Relaxed structures: HfPdSi

Films of HfPdSi with (001) faces were cut to different thicknesses. Each has the bulk's composition, and bare surfaces. The in-plane lattice was held at the bulk's, and all atoms relaxed.

The (001) surface of HfPdSi (Pnma), 3.8 Å film, relaxed in PBEsol (VASP):
6
Lattice="6.5187 0 0 0 3.8528 0 0 0 15.695" pbc="T T F"
Si 5.086 0.963 6.808
Hf 3.069 2.89 6.777
Pd 0.948 0.963 7.615
Pd 5.57 2.89 8.08
Hf 3.45 0.963 8.918
Si 1.432 2.89 8.887

The (001) surface of HfPdSi (Pnma), 7.5 Å film, relaxed in PBEsol (VASP):
12
Lattice="6.5187 0 0 0 3.8528 0 0 0 19.454" pbc="T T F"
Hf 3.113 2.89 6.694
Si 5.022 0.963 6.838
Pd 0.983 0.963 7.405
Pd 5.551 2.89 8.295
Si 1.484 2.89 8.829
Hf 3.403 0.963 9.161
Hf 0.144 0.963 10.293
Si 4.743 2.89 10.625
Pd 2.291 2.89 11.159
Pd 4.243 0.963 12.049
Si 1.763 0.963 12.616
Hf 6.373 2.89 12.76

The (001) surface of HfPdSi (Pnma), 11.3 Å film, relaxed in PBEsol (VASP):
18
Lattice="6.5187 0 0 0 3.8528 0 0 0 23.2129" pbc="T T F"
Hf 3.117 2.89 6.674
Si 4.994 0.963 6.828
Pd 0.969 0.963 7.412
Pd 5.564 2.89 8.299
Si 1.506 2.89 8.805
Hf 3.447 0.963 9.195
Hf 0.158 0.963 10.279
Si 4.828 2.89 10.665
Pd 2.333 2.89 11.135
Pd 4.185 0.963 12.078
Si 1.691 0.963 12.548
Hf 6.361 2.89 12.934
Hf 3.072 2.89 14.018
Si 5.013 0.963 14.408
Pd 0.954 0.963 14.914
Pd 5.55 2.89 15.801
Si 1.525 2.89 16.385
Hf 3.402 0.963 16.539

The (001) surface of HfPdSi (Pnma), 15.0 Å film, relaxed in PBEsol (VASP):
24
Lattice="6.5187 0 0 0 3.8528 0 0 0 26.9719" pbc="T T F"
Hf 3.119 2.89 6.675
Si 4.984 0.963 6.836
Pd 0.968 0.963 7.412
Pd 5.564 2.89 8.301
Si 1.508 2.89 8.804
Hf 3.444 0.963 9.2
Hf 0.158 0.963 10.271
Si 4.831 2.89 10.66
Pd 2.327 2.89 11.134
Pd 4.182 0.963 12.072
Si 1.69 0.963 12.537
Hf 6.337 2.89 12.944
Hf 3.078 2.89 14.028
Si 4.949 0.963 14.435
Pd 0.922 0.963 14.9
Pd 5.586 2.89 15.838
Si 1.572 2.89 16.312
Hf 3.417 0.963 16.701
Hf 0.184 0.963 17.772
Si 4.768 2.89 18.168
Pd 2.305 2.89 18.671
Pd 4.228 0.963 19.56
Si 1.725 0.963 20.136
Hf 6.379 2.89 20.297
